Relaxed structures: Pb3S2Se

In Pb3S2Se, every Pb atom was replaced by Cd, Sn or Hg. Each began in the structure of Pb3S2Se, and the atoms and the lattice relaxed within its symmetry.

Cd3S2Se (P-3m1), relaxed in PBEsol:
{"group": "P-3m1", "cell": {"a": 3.868, "c": 9.497}, "sites": [["Cd", "1b", 0, 0, 0.5], ["Cd", "2d", "1/3", "2/3", 0.8242], ["S", "2d", "1/3", "2/3", 0.3379], ["Se", "1a", 0, 0, 0]]}

Hg3S2Se (P-3m1), held on the lattice of Pb3S2Se, relaxed in PBEsol:
{"group": "P-3m1", "cell": {"a": 4.22, "c": 10.334}, "sites": [["Hg", "1b", 0, 0, 0.5], ["Hg", "2d", "1/3", "2/3", 0.8238], ["S", "2d", "1/3", "2/3", 0.3367], ["Se", "1a", 0, 0, 0]]}
